Relaxed structures: FeCo2Pd

In FeCo2Pd, every Fe atom was replaced by Mn, Ni or Pt. Each began in the structure of FeCo2Pd, and the atoms and the lattice relaxed within its symmetry.

FeCo2Pd (P4mm), spin-polarized, relaxed in PBEsol (our DFT code):
{"group": "P4mm", "cell": {"a": 2.594, "c": 7.022}, "sites": [["Co", "1a", 0, 0, 0.5231], ["Co", "1b", 0.5, 0.5, 0.7418], ["Fe", "1a", 0, 0, 0.9815], ["Pd", "1b", 0.5, 0.5, 0.2536]]}

FeCo2Pd (P4mm), spin-polarized, relaxed in AM05 (VASP):
{"group": "P4mm", "cell": {"a": 2.589, "c": 7.01}, "sites": [["Co", "1a", 0, 0, 0.5227], ["Co", "1b", 0.5, 0.5, 0.7417], ["Fe", "1a", 0, 0, 0.9818], ["Pd", "1b", 0.5, 0.5, 0.2537]]}

FeCo2Pd (P4mm), spin-polarized, relaxed in r2SCAN (our DFT code) (doubtful: it relaxed to a cell whose proportions differ from the given one's by over 8%):
{"group": "P4mm", "cell": {"a": 2.722, "c": 6.656}, "sites": [["Co", "1a", 0, 0, 0.5272], ["Co", "1b", 0.5, 0.5, 0.7457], ["Fe", "1a", 0, 0, 0.9751], ["Pd", "1b", 0.5, 0.5, 0.252]]}

MnCo2Pd (P4mm), spin-polarized, relaxed in PBEsol (our DFT code):
{"group": "P4mm", "cell": {"a": 2.699, "c": 6.734}, "sites": [["Co", "1a", 0, 0, 0.5277], ["Co", "1b", 0.5, 0.5, 0.7359], ["Mn", "1a", 0, 0, 0.9785], ["Pd", "1b", 0.5, 0.5, 0.2579]]}

MnCo2Pd (P4mm), spin-polarized, relaxed in AM05 (VASP):
{"group": "P4mm", "cell": {"a": 2.696, "c": 6.719}, "sites": [["Co", "1a", 0, 0, 0.5276], ["Co", "1b", 0.5, 0.5, 0.7356], ["Mn", "1a", 0, 0, 0.9784], ["Pd", "1b", 0.5, 0.5, 0.2584]]}

MnCo2Pd (P4mm), spin-polarized, relaxed in r2SCAN (our DFT code) (doubtful: it relaxed to a cell whose proportions differ from the given one's by over 8%):
{"group": "P4mm", "cell": {"a": 2.919, "c": 6.086}, "sites": [["Co", "1a", 0, 0, 0.5312], ["Co", "1b", 0.5, 0.5, 0.7279], ["Mn", "1a", 0, 0, 0.9836], ["Pd", "1b", 0.5, 0.5, 0.2572]]}

NiCo2Pd (P4mm), spin-polarized, relaxed in AM05 (VASP):
{"group": "P4mm", "cell": {"a": 2.566, "c": 6.975}, "sites": [["Co", "1a", 0, 0, 0.5203], ["Co", "1b", 0.5, 0.5, 0.7473], ["Ni", "1a", 0, 0, 0.9811], ["Pd", "1b", 0.5, 0.5, 0.2514]]}

NiCo2Pd (P4mm), spin-polarized, relaxed in r2SCAN (our DFT code):
{"group": "P4mm", "cell": {"a": 2.589, "c": 7.068}, "sites": [["Co", "1a", 0, 0, 0.5199], ["Co", "1b", 0.5, 0.5, 0.75], ["Ni", "1a", 0, 0, 0.9801], ["Pd", "1b", 0.5, 0.5, 0.25]]}

PtCo2Pd (P4mm), spin-polarized, relaxed in PBEsol (our DFT code):
{"group": "P4mm", "cell": {"a": 2.655, "c": 7.238}, "sites": [["Co", "1a", 0, 0, 0.5194], ["Co", "1b", 0.5, 0.5, 0.7303], ["Pd", "1b", 0.5, 0.5, 0.2692], ["Pt", "1a", 0, 0, 0.9811]]}

PtCo2Pd (P4mm), held on the lattice of FeCo2Pd, spin-polarized, relaxed in PBEsol (our DFT code):
{"group": "P4mm", "cell": {"a": 2.594, "c": 7.022}, "sites": [["Co", "1a", 0, 0, 0.5194], ["Co", "1b", 0.5, 0.5, 0.729], ["Pd", "1b", 0.5, 0.5, 0.2699], ["Pt", "1a", 0, 0, 0.9816]]}
